Relaxed structures: AlWMo

In AlWMo at 16 GPa, every Mo atom was replaced by Nb or Ru. Each began in the structure of AlWMo, and the atoms and the lattice relaxed at 16 GPa within its symmetry.

AlWNb (Imm2), at 16 GPa, relaxed in PBE (Quantum ESPRESSO):
{"group": "Imm2", "cell": {"a": 2.674, "b": 4.207, "c": 8.244}, "sites": [["Al", "2a", 0, 0, 0.9976], ["Nb", "2a", 0, 0, 0.6648], ["W", "2a", 0, 0, 0.3375]]}

AlWRu (I4mm), at 16 GPa, relaxed in PBE (Quantum ESPRESSO):
{"group": "I4mm", "cell": {"a": 2.908, "c": 9.672}, "sites": [["Al", "2a", 0, 0, 0.0082], ["Ru", "2a", 0, 0, 0.6617], ["W", "2a", 0, 0, 0.3301]]}
